Crystal record: Li2V3SeO8 (R-3m)

The starting structure is that of Li2Mn3TeO8 (R-3m), with Mn replaced by V, and Te replaced by Se.

Method
VASP relaxed the atoms and the lattice in PBE+U, with PBE PAW potentials (Li_sv, O, V_pv, Se), a 520 eV cutoff, Gaussian smearing of 0.05 eV, U = 3.25 eV on V d and 5×5×5 k-points along the computed cell's own vectors. r2SCAN was run once at that geometry, with no U, from the same starting spins. The spins are collinear and spin–orbit coupling is left out, so no moment has an orbital part. An atom's moment is the part within a sphere round it, so the atoms' moments needn't add up to the cell's. In a test, such moments on V to Ni lay typically 0.2 to 0.4 μB from measured ordered moments. In a test, a search of spin orders like the one below ended with antiparallel spins for three in four known antiferromagnets, and with parallel ones for seven in eight ferromagnets.

Computing times, on virtual CPUs of a shared server
Method | k-points | Work | Runs | Total CPU time
PBE+U (VASP) | 5×5×5 | 1 cell of 14 atoms, relaxed | 6 | 2.4 h
r2SCAN (VASP) | 5×5×5 | 1 cell of 14 atoms, fixed geometry | 1 | 16 min
A total includes any relaxation, mostly from another method's geometry, and further runs for band edges, spin states, other properties or references, whose cells and meshes can differ.

A machine-learned potential finds that the relaxed structure, once disturbed, distorts and gains about 6 meV per atom or more. The PBE+U formation energy is against the pure elements, each relaxed by the same method but with no U on V. It includes the fitted corrections of Wang et al. (2021) that the Materials Project uses: −0.687 eV for each O and −1.700 eV for each V. In a test on known compounds, such values lay typically 0.05 eV per atom from measured enthalpies, and over 0.18 in one case of ten. It doesn't show whether the crystal is stable against other compounds.

Structure
The crystal is trigonal (R-3m). Its 14-atom cell in JSON:
{"lattice_angstrom": [[2.9973, 1.7305, 4.972], [-2.9973, 1.7305, 4.972], [0.0, -3.4609, 4.972]], "species": ["Li", "Li", "O", "O", "O", "O", "O", "O", "O", "O", "V", "V", "V", "Se"], "fractional": [[0.1318, 0.1318, 0.1318], [0.8682, 0.8682, 0.8682], [0.2639, 0.2639, 0.2639], [0.7151, 0.265, 0.265], [0.265, 0.265, 0.7151], [0.265, 0.7151, 0.265], [0.735, 0.2849, 0.735], [0.735, 0.735, 0.2849], [0.2849, 0.735, 0.735], [0.7361, 0.7361, 0.7361], [0.5, 0.0, 0.5], [0.5, 0.5, 0.0], [0.0, 0.5, 0.5], [0.5, 0.5, 0.5]]}

Spin moments in μB, in the same order of atoms:
PBE+U: 0.00 0.00 −0.03 −0.08 −0.08 −0.08 −0.08 −0.08 −0.08 −0.03 1.78 1.78 1.78 −0.02
r2SCAN: 0.00 0.00 −0.04 −0.06 −0.06 −0.06 −0.06 −0.06 −0.06 −0.04 1.70 1.70 1.70 0.02

Results
Net spin moment of the 14-atom cell: PBE+U gives 5.00 μB, r2SCAN gives 5.00 μB
Formation energy: PBE+U gives −2.199 eV/atom
Volume: PBE+U gives 11.05 Å³ per atom

In PBE+U the state given has parallel spins, and a gap at the computed k-points. Its spins started with sizes of 3 μB on V. The crystal was first relaxed from a start with parallel spins, and two other patterns of signs were then tried at that geometry. The first state is the one given. The nearest other had antiparallel spins that don't cancel, with a net moment of 1.36 μB for this cell, and lay 107 meV per atom of V above it. An order that wasn't tried may lie lower. The relaxation kept the symmetry of the atoms and their starting spins. Any distortions of under 0.02 Å were then averaged out.